Orthorhombic In4AlPN4 from first principles

In4AlPN4 was built from In4AlP5 (Imm2; itself made from InP by substitution) by replacing 80% of the P by N in an ordered pattern.

r2SCAN: meta-GGA DFT (our DFT code), gave the structure
HSE06: hybrid DFT (our DFT code), at the r2SCAN geometry
PBEsol: plane-wave DFT (our DFT code), relaxed for itself

Computing times, on virtual CPUs of a shared AMD EPYC server
Method | k-points | One run
r2SCAN (our DFT code) | 6×6×6 | 75 s on 1 CPU
r2SCAN (VASP) | 6×6×6 | not given
PBEsol (our DFT code) | 6×6×6 | 40 s on 1 CPU
MS-PBEl (VASP) | 6×6×6 | not given
HISS (our DFT code) | 5×5×5 | 84 s on 2 CPUs
HSE06 (our DFT code) | 5×5×5 | 83 s on 2 CPUs
One run is the wall time to compute the 10-atom cell from scratch, at fixed geometry with those k-points, plus any analysis of its bands, orbitals and charges, which differs between methods. Semilocal runs correct the energies, forces and stresses of HISS (our DFT code) and HSE06 (our DFT code) for a coarse k-mesh, and a single run's time leaves them out.

The formation energy's elemental references include orthorhombic P. The HSE06 k-mesh is coarse, which can put its gap about 0.1 eV off.

The crystal is orthorhombic (Imm2). Its primitive cell in extended XYZ format, in Å:
10
Lattice="-3.5996 0 0 0 0 -5.1339 1.7998 -8.7685 -2.5669" pbc="T T T"
Al 0 0 -0.381
N -1.8 -3.615 -3.793
N 0 -5.153 -6.36
N -1.8 -7.078 -3.807
N 0 -1.691 -1.24
P -1.8 0 -4.074
In 0 -3.429 -5.028
In -1.8 -5.34 -2.461
In 0 -6.869 -5.039
In -1.8 -1.9 -2.472

At 0 K, PBEsol finds no imaginary vibration at the zone centre. Its r2SCAN energy of mixing from In4AlP5 and In4AlN5 in the Imm2 structure is +99 meV/atom.

Band gap (eV): r2SCAN gives 0.00, HSE06 gives 0.15, PBEsol gives 0.00
Formation energy (eV/atom): r2SCAN gives −0.272, PBEsol gives −0.160
Volume per atom (Å³): r2SCAN gives 16.20, PBEsol gives 16.09
Bulk modulus (GPa): PBEsol gives 123

It has no band gap in r2SCAN. The hybrid HISS in our DFT code disagrees on the band gap, giving 0.67 eV. MS-PBEl in the program VASP disagrees on the formation energy, giving −0.030 eV/atom.